BaLi2SnSe4 (P-421m)

This crystal was built from BaAg2SnSe4 (I222) by replacing Ag by Li, then rearranging the Li and Sn atoms into a pattern of space group P-421m.

We optimised the atoms and lattice with plane-wave PBE in VASP, keeping the symmetry. For comparison we relaxed it with the machine-learned potential PET-OMat-S.

Computing times, on virtual CPUs of a shared server
Method | k-points | One run
PBE (VASP) | 4×4×4 | 3.5 min on 4 CPUs
PET-OMat-S | n/a | under 1 s on 1 CPU
One run is the wall time to compute the 16-atom cell from scratch, at fixed geometry with those k-points, plus any analysis of its bands, orbitals and charges, which differs between methods.

An atom moved by 1.0 Å as the cell relaxed, so its bonds may not be those that it was built with. The cell's proportions changed by 49% as it relaxed. A machine-learned potential finds that this structure, once disturbed, distorts and gains at least 83 meV per atom. The density of states is a broadened average over interpolated bands, and can be 20% or more from the value at the Fermi level itself.

The crystal is tetragonal, P-421m (No. 113), with a = 6.477 Å, c = 11.684 Å. Its sites are Se 4e (0.165, 0.335, 0.5917), 4e (0.253, 0.247, 0.1243); Li 2b (0, 0, 1/2), 2c (1/2, 0, 0.2330); Sn 2a (0, 0, 0); Ba 2c (0, 1/2, 0.3393).

Formation energy (eV/atom): PBE gives −0.935, PET-OMat-S gives −0.933
Volume per atom (Å³): PBE gives 30.64, PET-OMat-S gives 30.71
Density of states within 0.4 eV of E_F (states/eV per atom): PBE gives 0.42

It has no band gap in PBE, and the states at the Fermi level are mainly Se p.

At 0 K, PET-OMat-S finds it unstable, with imaginary vibration at the zone centre (down to 137i cm⁻¹). In PBE another ordering, of space group I-42m, lies 245 meV/atom lower.